Relaxed structures: Al2Se3

In Al2Se3, one Al atom in 16 was replaced by Zn or In. All runs used one cell of 40 atoms, in which the atoms and the lattice relaxed.

Al2Se3 (I41md), relaxed in r2SCAN:
{"group": "I4_1md", "cell": {"a": 7.095, "c": 11.07}, "sites": [["Al", "8b", 0, 0.2293, 0.7498], ["Se", "4a", 0, 0, 0.3785], ["Se", "8b", 0, 0.2475, 0.9673]]}

Zn substituting for Al in Al2Se3 (I41md), 1 in 16, relaxed in r2SCAN:
40
Lattice="6.9928 -7.149 -0.0177 -6.9928 -7.149 -0.0177 0 7.1212 -11.1274" pbc="T T T"
Zn 0 -5.386 -11.106
Al 0 -1.694 -11.142
Al 0 1.63 -11.102
Se -3.486 -3.619 -9.72
Se 3.486 -3.619 -9.72
Se 0 -5.431 -8.671
Se 0 -1.807 -8.738
Se 0 1.733 -8.701
Se 0 5.343 -8.727
Al -1.578 -3.641 -8.355
Al 1.578 -3.641 -8.355
Al -1.609 3.546 -8.349
Al 1.609 3.546 -8.349
Se -3.51 0.005 -6.894
Se 3.51 0.005 -6.894
Se -5.277 -3.586 -5.956
Se 5.277 -3.586 -5.956
Se -1.729 -3.565 -5.938
Se 1.729 -3.565 -5.938
Al -3.491 -5.218 -5.57
Al 3.491 -5.218 -5.57
Al -3.508 -1.933 -5.573
Al 3.508 -1.933 -5.573
Se 0 -7.095 -4.174
Se 0 -0.062 -4.202
Se -3.522 -5.354 -3.163
Se 3.522 -5.354 -3.163
Se -3.519 -1.816 -3.164
Se 3.519 -1.816 -3.164
Al -5.114 -7.182 -2.829
Al 5.114 -7.182 -2.829
Al -1.899 -7.142 -2.816
Al 1.899 -7.142 -2.816
Se 0 -10.652 -1.427
Se 0 -3.611 -1.351
Se -5.265 -7.179 -0.432
Se 5.265 -7.179 -0.432
Se -1.778 -7.14 -0.392
Se 1.778 -7.14 -0.392
Al 0 -1.693 -0.007

Zn substituting for Al in Al2Se3 (I41md), 1 in 16, relaxed in PBEsol:
40
Lattice="6.9234 -7.0895 -0.0185 -6.9234 -7.0895 -0.0185 0 7.0606 -11.037" pbc="T T T"
Al 0 -1.695 -11.055
Zn 0 -5.338 -11.017
Al 0 1.615 -11.007
Se -3.453 -3.594 -9.694
Se 3.453 -3.594 -9.694
Se 0 -5.421 -8.592
Se 0 -1.769 -8.647
Se 0 1.684 -8.603
Se 0 5.325 -8.637
Al -1.57 -3.617 -8.29
Al 1.57 -3.617 -8.29
Al -1.598 3.513 -8.28
Al 1.598 3.513 -8.28
Se -3.484 0.011 -6.88
Se 3.484 0.011 -6.88
Se -5.253 -3.555 -5.886
Se 5.253 -3.555 -5.886
Se -1.681 -3.53 -5.871
Se 1.681 -3.53 -5.871
Al -3.454 -5.175 -5.521
Al 3.454 -5.175 -5.521
Al -3.475 -1.91 -5.528
Al 3.475 -1.91 -5.528
Se 0 -7.006 -4.185
Se 0 -0.079 -4.222
Se -3.493 -5.278 -3.112
Se 3.493 -5.278 -3.112
Se -3.487 -1.83 -3.116
Se 3.487 -1.83 -3.116
Al -5.07 -7.124 -2.809
Al -1.877 -7.078 -2.79
Al 1.877 -7.078 -2.79
Al 5.07 -7.124 -2.809
Se 0 -10.575 -1.456
Se 0 -3.589 -1.386
Se -5.191 -7.111 -0.409
Se -1.793 -7.086 -0.365
Se 1.793 -7.086 -0.365
Se 5.191 -7.111 -0.409
Al 0 -1.689 -0.009

In substituting for Al in Al2Se3 (I41md), 1 in 16, relaxed in r2SCAN:
40
Lattice="7.1019 -7.1458 -0.0398 -7.1019 -7.1458 -0.0398 0 7.0835 -11.0831" pbc="T T T"
Se -3.524 -3.648 -9.68
Se 3.524 -3.648 -9.68
Se 0 -1.84 -8.746
Se 0 1.715 -8.705
Se 0 5.292 -8.726
Se 0 -5.431 -8.571
Al -1.622 -3.621 -8.307
Al 1.622 -3.621 -8.307
Al -1.629 3.507 -8.335
Al 1.629 3.507 -8.335
Se -3.589 -0.002 -6.889
Se 3.589 -0.002 -6.889
Se -5.351 -3.611 -5.966
Se 5.351 -3.611 -5.966
Se -1.777 -3.559 -5.904
Se 1.777 -3.559 -5.904
Al -3.549 -5.225 -5.581
Al 3.549 -5.225 -5.581
Al -3.594 -1.948 -5.576
Al 3.594 -1.948 -5.576
Se 0 -7.104 -4.149
Se 0 -0.059 -4.126
Se -3.591 -5.383 -3.175
Se 3.591 -5.383 -3.175
Se -3.61 -1.83 -3.168
Se 3.61 -1.83 -3.168
Al -5.167 -7.232 -2.839
Al 5.167 -7.232 -2.839
Al -1.923 -7.137 -2.81
Al 1.923 -7.137 -2.81
Se 0 -10.522 -1.56
Se 0 -3.61 -1.407
Se -5.259 -7.297 -0.44
Se 5.259 -7.297 -0.44
Se -1.801 -7.106 -0.396
Se 1.801 -7.106 -0.396
In 0 -12.575 -0.095
Al 0 -8.718 -0.07
Al 0 -1.7 -0.058
Al 0 -5.498 -0.038

In substituting for Al in Al2Se3 (I41md), 1 in 16, relaxed in PBEsol:
40
Lattice="7.0473 -7.0851 -0.0443 -7.0473 -7.0851 -0.0443 0 7.0158 -10.9861" pbc="T T T"
Se -3.497 -3.617 -9.645
Se 3.497 -3.617 -9.645
Se 0 -1.801 -8.652
Se 0 1.668 -8.611
Se 0 5.272 -8.63
Se 0 -5.417 -8.49
Al -1.62 3.473 -8.263
Al 1.62 3.473 -8.263
Al -1.613 -3.596 -8.24
Al 1.613 -3.596 -8.24
Se -3.571 -0.006 -6.876
Se 3.571 -0.006 -6.876
Se -5.337 -3.588 -5.896
Se 5.337 -3.588 -5.896
Se -1.734 -3.53 -5.833
Se 1.734 -3.53 -5.833
Al -3.517 -5.188 -5.539
Al 3.517 -5.188 -5.539
Al -3.568 -1.933 -5.529
Al 3.568 -1.933 -5.529
Se 0 -7.065 -4.157
Se 0 -0.073 -4.14
Se -3.564 -5.317 -3.132
Se 3.564 -5.317 -3.132
Se -3.582 -1.852 -3.117
Se 3.582 -1.852 -3.117
Al -5.131 -7.177 -2.824
Al 5.131 -7.177 -2.824
Al -1.906 -7.085 -2.787
Al 1.906 -7.085 -2.787
Se 0 -10.426 -1.599
Se 0 -3.575 -1.447
Se -5.193 -7.227 -0.421
Se 5.193 -7.227 -0.421
Se -1.816 -7.042 -0.371
Se 1.816 -7.042 -0.371
In 0 -12.458 -0.107
Al 0 -8.644 -0.075
Al 0 -1.686 -0.061
Al 0 -5.443 -0.043
